Crystal record: NbSi4CGe4 (R3m)

This crystal was derived from SnSi4CGe4 (R3m; itself made from SiGe by substitution) by replacing Sn by Nb.

PBEsol: plane-wave DFT (VASP), gave the structure
MACE-MPA-0: machine-learned potential, relaxed for itself

Computing times, on virtual CPUs of a shared server
Method | k-points | One run
PBEsol (VASP) | 10×10×10 | 2.8 min on 8 CPUs
r2SCAN+rVV10 (VASP) | 10×10×10 | 7.8 min on 8 CPUs
MACE-MPA-0 | n/a | under 1 s on 1 CPU
One run is the wall time to compute the 10-atom cell from scratch, at fixed geometry with those k-points, plus any analysis of its bands, orbitals and charges, which differs between methods.

A machine-learned potential finds that this structure, once disturbed, distorts and gains at least 147 meV per atom. The density of states is a broadened average over interpolated bands, and can be 20% or more from the value at the Fermi level itself. The formation energy's elemental references include diamond-cubic C.

Method | Formation energy (eV/atom) | Volume per atom (Å³) | Bulk modulus (GPa) | Density of states at E_F (states/eV per atom)
PBEsol | 0.340 | 19.05 | n/a | 0.44
MACE-MPA-0 | 0.257 | 19.32 | 73 | n/a

It has no band gap in PBEsol. The tight-binding model GFN1-xTB has no result, as it relaxes the crystal to another structure.

At 0 K, MACE-MPA-0 finds it unstable, with imaginary vibration in a supercell of 40 atoms (down to 142i cm⁻¹). In PBEsol it is unstable against its elements.

data_NbSi4CGe4
_symmetry_space_group_name_H-M 'R3m'
_symmetry_Int_Tables_number 160
_cell_length_a 3.764
_cell_length_b 3.764
_cell_length_c 46.578
_cell_angle_alpha 90
_cell_angle_beta 90
_cell_angle_gamma 120
loop_
_atom_site_label
_atom_site_fract_x
_atom_site_fract_y
_atom_site_fract_z
C1 0 0 0.4599
Si1 0 0 0.0015
Si2 0 0 0.5978
Si3 0 0 0.1941
Si4 0 0 0.7908
Ge1 0 0 0.649
Ge2 0 0 0.2453
Ge3 0 0 0.8423
Ge4 0 0 0.052
Nb1 0 0 0.4174